Ba4GeBr10 (I4/m)

This crystal was modelled from Ba4SnF10 (I4/m) by replacing F by Br, then replacing Sn by Ge.

Method
HSE06: hybrid DFT (VASP), gave the structure
r2SCAN: meta-GGA DFT (VASP), relaxed for itself
PET-OMat-S: machine-learned potential, relaxed for itself

Computing times, on virtual CPUs of a shared Intel Xeon server
Method | k-points | One run
HSE06 (VASP) | 2×2×2 | 5.9 min on 12 CPUs
r2SCAN (VASP) | 4×4×4 | 3.7 min on 8 CPUs
PBE0 (VASP) | 2×2×2 | 4.9 min on 8 CPUs
PET-OMat-S | n/a | under 1 s on 1 CPU
One run is the wall time to compute the 15-atom cell from scratch, at fixed geometry with those k-points, plus any analysis of its bands, orbitals and charges, which differs between methods. Semilocal runs correct the energies, forces and stresses of HSE06 (VASP) for a coarse k-mesh, and a single run's time leaves them out.

A machine-learned potential finds that this structure, once disturbed, distorts and gains at least 25 meV per atom. The formation energy's elemental references include the Br2 molecule. The HSE06 k-mesh is coarse, which can put its gap about 0.05 eV off.

Structure
The crystal is tetragonal (I4/m). Its primitive cell in POSCAR format:
Ba4GeBr10
1.0
-5.9806 5.9806 3.7921
5.9806 -5.9806 3.7921
5.9806 5.9806 -3.7921
Br Ge Ba
10 1 4
Direct
0.75 0.25 0.5
0.25 0.75 0.5
0.8597 0.9534 0.2854
0.1403 0.0466 0.7146
0.5743 0.8597 0.9062
0.4257 0.1403 0.0938
0.6681 0.5743 0.7146
0.3319 0.4257 0.2854
0.9534 0.6681 0.0938
0.0466 0.3319 0.9062
0 0 0
0.2036 0.3991 0.6028
0.7964 0.6009 0.3972
0.6009 0.2036 0.8045
0.3991 0.7964 0.1955

Properties
Property | Method and value
Band gap (eV) | HSE06 gives 4.06, r2SCAN gives 3.35
Formation energy (eV/atom) | HSE06 gives −2.069, r2SCAN gives −2.204, PET-OMat-S gives −1.983
Volume per atom (Å³) | HSE06 gives 36.17, r2SCAN gives 36.19, PET-OMat-S gives 37.18
Harmonic-mean electron mass (m_e) | HSE06 gives 1.462, r2SCAN gives 1.557

In HSE06 the gap is direct; the valence edge is mainly Br p; the conduction edge is mainly Ge p.

Stability
At 0 K, PET-OMat-S finds it unstable against strain.